Relaxed structures: Ba2YS3

The outermost plane of Ba on both faces of a (10-10) film of Ba2YS3 was replaced by Ca, Sr or Pb. The film has 24 atoms in its cell. They relaxed, at the in-plane lattice that an earlier step gave it.

A (10-10) film of Ba2YS3, about 14 Å thick (on the ordered crystal's own axes), relaxed in PBEsol:
24
Lattice="4.1698 0 0 0 10.7148 0 0 0 26.2359" pbc="T T F"
Ba 0 3.011 6.476
S 0 9.727 6.7
S 2.085 5.042 7.412
Y 2.085 10.651 8.024
Ba 0 7.085 8.442
S 0 1.496 9.125
Ba 2.085 3.508 10.081
S 2.085 9.151 10.189
S 0 5.454 11.181
Y 0 10.689 11.406
S 2.085 1.485 12.5
Ba 2.085 7.209 12.532
Ba 0 3.506 13.704
S 0 9.23 13.736
Y 2.085 0.026 14.83
S 2.085 5.261 15.055
S 0 1.564 16.047
Ba 0 7.207 16.155
S 2.085 9.219 17.111
Ba 2.085 3.629 17.794
Y 0 0.064 18.212
S 0 5.673 18.823
S 2.085 0.988 19.536
Ba 2.085 7.703 19.76

A (10-10) film of Ba2YS3, about 14 Å thick (on the ordered crystal's own axes), relaxed in r2SCAN:
24
Lattice="4.1698 0 0 0 10.7148 0 0 0 26.2359" pbc="T T F"
Ba 0 2.932 6.268
S 0 9.675 6.533
S 2.085 5.012 7.266
Y 2.085 10.612 7.871
Ba 0 7.045 8.309
S 0 1.445 9.035
Ba 2.085 3.492 9.965
S 2.085 9.129 10.117
S 0 5.432 11.139
Y 0 10.667 11.342
S 2.085 1.47 12.479
Ba 2.085 7.196 12.522
Ba 0 3.519 13.714
S 0 9.245 13.757
Y 2.085 0.048 14.894
S 2.085 5.283 15.097
S 0 1.585 16.119
Ba 0 7.223 16.271
S 2.085 9.27 17.201
Ba 2.085 3.67 17.927
Y 0 0.102 18.365
S 0 5.703 18.97
S 2.085 1.04 19.703
Ba 2.085 7.782 19.968

A (10-10) film of Ba2YS3, about 14 Å thick (on the ordered crystal's own axes), with Ca for the outermost Ba, relaxed in PBEsol:
24
Lattice="4.1698 0 0 0 10.7148 0 0 0 26.2855" pbc="T T F"
S 0 9.557 6.79
Ca 0 3.257 6.912
S 2.085 4.938 7.484
Y 2.085 10.651 7.938
Ba 0 7.086 8.537
S 0 1.539 9.074
Ba 2.085 3.48 10.213
S 2.085 9.183 10.164
S 0 5.444 11.242
Y 0 10.7 11.399
S 2.085 1.457 12.548
Ba 2.085 7.246 12.53
S 0 9.258 13.738
Ba 0 3.469 13.756
Y 2.085 0.015 14.886
S 2.085 5.271 15.044
S 0 1.532 16.122
Ba 0 7.235 16.072
S 2.085 9.175 17.211
Ba 2.085 3.629 17.748
Y 0 0.064 18.348
S 0 5.776 18.801
Ca 2.085 7.457 19.374
S 2.085 1.158 19.496

A (10-10) film of Ba2YS3, about 14 Å thick (on the ordered crystal's own axes), with Ca for the outermost Ba, relaxed in r2SCAN:
24
Lattice="4.1698 0 0 0 10.7148 0 0 0 26.2855" pbc="T T F"
S 0 9.481 6.624
Ca 0 3.17 6.711
S 2.085 4.892 7.348
Y 2.085 10.609 7.76
Ba 0 7.025 8.405
S 0 1.487 8.978
Ba 2.085 3.457 10.106
S 2.085 9.164 10.086
S 0 5.421 11.203
Y 0 10.674 11.33
S 2.085 1.442 12.524
Ba 2.085 7.232 12.517
Ba 0 3.482 13.769
S 0 9.272 13.761
Y 2.085 0.04 14.955
S 2.085 5.294 15.083
S 0 1.551 16.199
Ba 0 7.258 16.18
S 2.085 9.228 17.308
Ba 2.085 3.69 17.881
Y 0 0.106 18.526
S 0 5.823 18.938
Ca 2.085 7.544 19.575
S 2.085 1.234 19.662

A (10-10) film of Ba2YS3, about 14 Å thick (on the ordered crystal's own axes), with Sr for the outermost Ba, relaxed in PBEsol:
24
Lattice="4.1698 0 0 0 10.7148 0 0 0 26.2855" pbc="T T F"
Sr 0 3.16 6.672
S 0 9.596 6.77
S 2.085 5.013 7.47
Y 2.085 10.642 7.966
Ba 0 7.083 8.513
S 0 1.512 9.102
Ba 2.085 3.49 10.155
S 2.085 9.175 10.188
S 0 5.441 11.233
Y 0 10.694 11.409
S 2.085 1.469 12.534
Ba 2.085 7.228 12.541
Ba 0 3.486 13.745
S 0 9.246 13.752
Y 2.085 0.021 14.877
S 2.085 5.274 15.053
S 0 1.539 16.097
Ba 0 7.224 16.13
S 2.085 9.202 17.184
Ba 2.085 3.632 17.772
Y 0 0.073 18.32
S 0 5.702 18.815
S 2.085 1.119 19.516
Sr 2.085 7.555 19.614

A (10-10) film of Ba2YS3, about 14 Å thick (on the ordered crystal's own axes), with Sr for the outermost Ba, relaxed in r2SCAN:
24
Lattice="4.1698 0 0 0 10.7148 0 0 0 26.2855" pbc="T T F"
Sr 0 3.09 6.467
S 0 9.525 6.605
S 2.085 4.974 7.333
Y 2.085 10.601 7.794
Ba 0 7.034 8.388
S 0 1.462 9.005
Ba 2.085 3.47 10.045
S 2.085 9.156 10.113
S 0 5.418 11.194
Y 0 10.671 11.339
S 2.085 1.454 12.512
Ba 2.085 7.216 12.529
Ba 0 3.499 13.757
S 0 9.261 13.773
Y 2.085 0.044 14.947
S 2.085 5.297 15.091
S 0 1.558 16.173
Ba 0 7.244 16.24
S 2.085 9.253 17.28
Ba 2.085 3.681 17.897
Y 0 0.114 18.492
S 0 5.741 18.952
S 2.085 1.19 19.681
Sr 2.085 7.625 19.819

A (10-10) film of Ba2YS3, about 14 Å thick (on the ordered crystal's own axes), with Pb for the outermost Ba, relaxed in PBEsol:
24
Lattice="4.1698 0 0 0 10.7148 0 0 0 26.2855" pbc="T T F"
Pb 0 2.959 6.822
S 0 9.613 6.786
S 2.085 5.07 7.503
Y 2.085 10.672 7.943
Ba 0 7.068 8.452
S 0 1.488 9.15
Ba 2.085 3.521 10.087
S 2.085 9.197 10.18
S 0 5.432 11.237
Y 0 10.685 11.416
S 2.085 1.471 12.534
Ba 2.085 7.221 12.536
Ba 0 3.494 13.749
S 0 9.244 13.752
Y 2.085 0.03 14.869
S 2.085 5.283 15.049
S 0 1.518 16.105
Ba 0 7.193 16.198
S 2.085 9.227 17.135
Ba 2.085 3.647 17.833
Y 0 0.042 18.342
S 0 5.645 18.782
S 2.085 1.102 19.5
Pb 2.085 7.756 19.464

A (10-10) film of Ba2YS3, about 14 Å thick (on the ordered crystal's own axes), with Pb for the outermost Ba, relaxed in r2SCAN:
24
Lattice="4.1698 0 0 0 10.7148 0 0 0 26.2855" pbc="T T F"
Pb 0 2.723 6.579
S 0 9.611 6.601
S 2.085 5 7.372
Y 2.085 10.645 7.812
Ba 0 7.007 8.275
S 0 1.453 9.063
Ba 2.085 3.532 9.984
S 2.085 9.173 10.111
S 0 5.427 11.192
Y 0 10.652 11.368
S 2.085 1.453 12.505
Ba 2.085 7.208 12.532
Ba 0 3.507 13.753
S 0 9.261 13.78
Y 2.085 0.063 14.918
S 2.085 5.288 15.093
S 0 1.542 16.175
Ba 0 7.183 16.302
S 2.085 9.262 17.223
Ba 2.085 3.708 18.011
Y 0 0.07 18.473
S 0 5.715 18.913
S 2.085 1.104 19.684
Pb 2.085 7.992 19.707
